Relaxed structures: Ti2VIr2CoAl2

In Ti2VIr2CoAl2, one Al atom in 8 was replaced by Zn or Ge. All runs used one cell of 32 atoms, in which the atoms and the lattice relaxed.

Ti2VIr2CoAl2 (P-4m2), spin-polarized, relaxed in r2SCAN:
{"group": "P-4m2", "cell": {"a": 4.292, "c": 6.089}, "sites": [["Al", "2g", 0, 0.5, 0.7407], ["Co", "1c", 0.5, 0.5, 0.5], ["Ir", "1b", 0.5, 0.5, 0], ["Ir", "1d", 0, 0, 0.5], ["Ti", "2g", 0, 0.5, 0.2542], ["V", "1a", 0, 0, 0]]}

Ti2VIr2CoAl2 (P-4m2), spin-polarized, relaxed in PBEsol:
{"group": "P-4m2", "cell": {"a": 4.249, "c": 6.061}, "sites": [["Al", "2g", 0, 0.5, 0.7416], ["Co", "1c", 0.5, 0.5, 0.5], ["Ir", "1b", 0.5, 0.5, 0], ["Ir", "1d", 0, 0, 0.5], ["Ti", "2g", 0, 0.5, 0.2537], ["V", "1a", 0, 0, 0]]}

Zn substituting for Al in Ti2VIr2CoAl2 (P-4m2), 1 in 8, spin-polarized, relaxed in r2SCAN:
32
Lattice="0 8.5733 0 -8.5786 0 0 4.2893 4.2867 6.0846" pbc="T T T"
Ir -6.459 6.43 0.021
Ir -2.119 6.43 0.021
Ti -4.289 2.143 1.537
Ti -4.289 6.43 1.537
Ti 0 6.43 1.544
Ti 0 2.143 1.568
Al -6.433 4.286 1.574
Al -2.146 4.286 1.574
Al -6.433 8.574 1.574
Al -2.146 8.574 1.574
Co -6.425 2.143 3.036
Co -2.154 2.143 3.036
Ir -4.289 4.285 3.041
Ir 0 4.315 3.025
Ir 0 8.545 3.025
Ir -4.289 8.575 3.041
Co -6.424 6.43 3.052
Co -2.155 6.43 3.052
Ti -2.137 4.273 4.542
Ti 2.137 4.273 4.542
Al -4.289 6.43 4.507
Al 0 6.43 4.515
Ti -2.137 8.587 4.542
Ti 2.137 8.587 4.542
Al -4.289 10.717 4.513
Zn 0 10.717 4.515
V -4.289 4.296 6.082
Ir -2.146 6.43 6.083
Ir 2.146 6.43 6.083
V -4.289 8.564 6.082
V 0 8.59 6.073
V 0 12.844 6.073

Zn substituting for Al in Ti2VIr2CoAl2 (P-4m2), 1 in 8, spin-polarized, relaxed in PBEsol:
32
Lattice="0 8.5012 0 -8.5086 0 0 4.2543 4.2506 6.05" pbc="T T T"
Ir -6.403 6.376 0.02
Ir -2.105 6.376 0.02
Ti -4.254 2.125 1.528
Ti -4.254 6.376 1.532
Ti 0 6.376 1.536
Ti 0 2.125 1.562
Al -6.379 4.249 1.564
Al -2.129 4.249 1.564
Al -6.379 8.503 1.564
Al -2.129 8.503 1.564
Co -6.368 2.125 3.014
Co -2.14 2.125 3.014
Ir -4.254 4.249 3.025
Ir 0 4.277 3.01
Co -6.373 6.376 3.034
Co -2.136 6.376 3.034
Ir -4.254 8.502 3.025
Ir 0 8.475 3.01
Ti -2.12 4.235 4.515
Ti 2.12 4.235 4.515
Al -4.254 6.376 4.483
Al 0 6.376 4.493
Ti -2.12 8.516 4.515
Ti 2.12 8.516 4.515
Al -4.254 10.626 4.489
Zn 0 10.626 4.488
V 4.254 4.259 6.049
Ir -2.129 6.376 6.047
Ir 2.129 6.376 6.047
V 0 8.522 6.037
V 4.254 8.493 6.049
V 0 12.731 6.037

Ge substituting for Al in Ti2VIr2CoAl2 (P-4m2), 1 in 8, spin-polarized, relaxed in r2SCAN:
32
Lattice="0 8.5872 0 -8.5905 0 0 4.2952 4.2936 6.0898" pbc="T T T"
V 0 4.297 0.003
Ir -6.45 6.44 0.005
Ir -2.14 6.44 0.005
V 0 8.584 0.003
Ti -4.295 2.147 1.549
Ti 0 2.147 1.545
Al -6.44 4.293 1.58
Al -2.151 4.293 1.58
Ti -4.295 6.44 1.566
Ti 0 6.44 1.558
Al -6.44 8.588 1.58
Al -2.151 8.588 1.58
Co -6.435 2.147 3.039
Co -2.156 2.147 3.039
Ir -4.295 4.295 3.045
Ir 0 4.294 3.044
Co -6.44 6.44 3.048
Co -2.151 6.44 3.048
Ir -4.295 8.586 3.045
Ir 0 8.587 3.044
Ti -2.154 4.3 4.536
Ti 2.154 4.3 4.536
Al -4.295 6.44 4.513
Al 0 6.44 4.511
Ti -2.154 8.581 4.536
Ti 2.154 8.581 4.536
Al -4.295 10.734 4.504
Ge 0 10.734 4.512
Ir -2.149 6.44 6.088
Ir 2.149 6.44 6.088
V 0 8.595 6.084
V 0 12.873 6.084

Ge substituting for Al in Ti2VIr2CoAl2 (P-4m2), 1 in 8, spin-polarized, relaxed in PBEsol:
32
Lattice="0 8.4851 0 -8.4891 0 0 4.2446 4.2425 6.0698" pbc="T T T"
V 0 4.246 0.001
Ir -6.379 6.364 0.008
Ir -2.11 6.364 0.008
V 0 8.482 0.001
Ti -4.245 2.121 1.534
Ti 0 2.121 1.533
Ti 0 6.364 1.547
Al -6.361 4.241 1.565
Al -2.128 4.241 1.565
Ti -4.245 6.364 1.557
Al -6.361 8.487 1.565
Al -2.128 8.487 1.565
Co -6.368 2.121 3.032
Co -2.122 2.121 3.032
Ir -4.245 4.242 3.036
Ir 0 4.246 3.027
Co -2.125 6.364 3.039
Co 2.125 6.364 3.039
Ir -4.245 8.486 3.036
Ir 0 8.481 3.027
Ti -2.126 4.246 4.528
Ti 2.126 4.246 4.528
Al -4.245 6.364 4.508
Al 0 6.364 4.509
Ti -2.126 8.482 4.528
Ti 2.126 8.482 4.528
Al -4.245 10.606 4.497
Ge 0 10.606 4.52
Ir -2.122 6.364 6.068
Ir 2.122 6.364 6.068
V 0 8.502 6.058
V 0 12.711 6.058
